Relaxed structures: Mg2ScTaO6

In Mg2ScTaO6, every Sc atom was replaced by Al, Y, La or Lu. Each began in the structure of Mg2ScTaO6, and the atoms and the lattice relaxed within its symmetry.

Mg2ScTaO6 (R3), relaxed in PBEsol (VASP):
{"group": "R3", "cell": {"a": 5.201, "c": 14.026}, "sites": [["Mg", "3a", 0, 0, 0.4991], ["Mg", "3a", 0, 0, 0.9998], ["O", "9b", 0.0339, 0.3454, 0.2721], ["O", "9b", 0.0413, 0.6718, 0.7758], ["Sc", "3a", 0, 0, 0.7125], ["Ta", "3a", 0, 0, 0.2075]]}

Mg2AlTaO6 (R3), relaxed in PBEsol (VASP):
{"group": "R3", "cell": {"a": 5.075, "c": 13.548}, "sites": [["Al", "3a", 0, 0, 0.2928], ["Mg", "3a", 0, 0, 0.0024], ["Mg", "3a", 0, 0, 0.5066], ["O", "9b", 0.0098, 0.6299, 0.5584], ["O", "9b", 0.0217, 0.3859, 0.0556], ["Ta", "3a", 0, 0, 0.7933]]}

Mg2AlTaO6 (R3), relaxed in HSE06 (VASP):
{"group": "R3", "cell": {"a": 5.062, "c": 13.545}, "sites": [["Al", "3a", 0, 0, 0.7075], ["Mg", "3a", 0, 0, 0.4938], ["Mg", "3a", 0, 0, 0.9982], ["O", "9b", 0.0466, 0.7031, 0.7748], ["O", "9b", 0.0519, 0.3543, 0.2773], ["Ta", "3a", 0, 0, 0.2069]]}

Mg2YTaO6 (R3), relaxed in PBEsol (VASP):
{"group": "R3", "cell": {"a": 5.303, "c": 14.245}, "sites": [["Mg", "3a", 0, 0, 0.0001], ["Mg", "3a", 0, 0, 0.4979], ["O", "9b", 0.0068, 0.3573, 0.0641], ["O", "9b", 0.0614, 0.6915, 0.5573], ["Ta", "3a", 0, 0, 0.7932], ["Y", "3a", 0, 0, 0.2819]]}

Mg2YTaO6 (R3), relaxed in HSE06 (VASP):
{"group": "R3", "cell": {"a": 5.301, "c": 14.286}, "sites": [["Mg", "3a", 0, 0, 0.0002], ["Mg", "3a", 0, 0, 0.5019], ["O", "9b", 0.0227, 0.3382, 0.269], ["O", "9b", 0.0242, 0.7279, 0.1099], ["Ta", "3a", 0, 0, 0.2066], ["Y", "3a", 0, 0, 0.7174]]}

Mg2LaTaO6 (R3), relaxed in PBEsol (VASP):
{"group": "R3", "cell": {"a": 5.378, "c": 14.286}, "sites": [["La", "3a", 0, 0, 0.7344], ["Mg", "3a", 0, 0, 0.5074], ["Mg", "3a", 0, 0, 0.9991], ["O", "9b", 0.0108, 0.3361, 0.2645], ["O", "9b", 0.0306, 0.6046, 0.774], ["Ta", "3a", 0, 0, 0.2065]]}

Mg2LaTaO6 (R3), relaxed in HSE06 (VASP):
{"group": "R3", "cell": {"a": 5.383, "c": 14.359}, "sites": [["La", "3a", 0, 0, 0.2664], ["Mg", "3a", 0, 0, 0.0006], ["Mg", "3a", 0, 0, 0.4929], ["O", "9b", 0.0002, 0.3426, 0.0692], ["O", "9b", 0.0924, 0.7278, 0.5587], ["Ta", "3a", 0, 0, 0.7938]]}

Mg2LuTaO6 (R3), relaxed in PBEsol (VASP):
{"group": "R3", "cell": {"a": 5.275, "c": 14.216}, "sites": [["Lu", "3a", 0, 0, 0.7153], ["Mg", "3a", 0, 0, 0.0001], ["Mg", "3a", 0, 0, 0.5009], ["O", "9b", 0.0152, 0.7201, 0.1097], ["O", "9b", 0.0268, 0.3414, 0.2701], ["Ta", "3a", 0, 0, 0.2069]]}

Mg2LuTaO6 (R3), relaxed in HSE06 (VASP):
{"group": "R3", "cell": {"a": 5.28, "c": 14.262}, "sites": [["Lu", "3a", 0, 0, 0.2849], ["Mg", "3a", 0, 0, 0.499], ["Mg", "3a", 0, 0, 0.9997], ["O", "9b", 0.0059, 0.3583, 0.0636], ["O", "9b", 0.0552, 0.6836, 0.5565], ["Ta", "3a", 0, 0, 0.7934]]}

Mg2AlTaO6 (R3), held on the lattice of Mg2ScTaO6, relaxed in r2SCAN (VASP):
{"group": "R3", "cell": {"a": 5.202, "c": 14.062}, "sites": [["Al", "3a", 0, 0, 0.2896], ["Mg", "3a", 0, 0, 0.505], ["Mg", "3a", 0, 0, 0.9996], ["O", "9b", 0.011, 0.6276, 0.5591], ["O", "9b", 0.0162, 0.3865, 0.0576], ["Ta", "3a", 0, 0, 0.7928]]}

Mg2AlTaO6 (R3), held on the lattice of Mg2ScTaO6, relaxed in PBEsol (VASP):
{"group": "R3", "cell": {"a": 5.201, "c": 14.026}, "sites": [["Al", "3a", 0, 0, 0.7092], ["Mg", "3a", 0, 0, 0.4942], ["Mg", "3a", 0, 0, 0.9993], ["O", "9b", 0.0514, 0.7068, 0.7748], ["O", "9b", 0.0547, 0.3496, 0.2763], ["Ta", "3a", 0, 0, 0.2065]]}

Mg2AlTaO6 (R3), held on the lattice of Mg2ScTaO6, relaxed in HSE06 (VASP):
{"group": "R3", "cell": {"a": 5.2, "c": 14.05}, "sites": [["Al", "3a", 0, 0, 0.2888], ["Mg", "3a", 0, 0, 0.505], ["Mg", "3a", 0, 0, 0.9998], ["O", "9b", 0.0116, 0.6267, 0.559], ["O", "9b", 0.0147, 0.3867, 0.058], ["Ta", "3a", 0, 0, 0.7928]]}
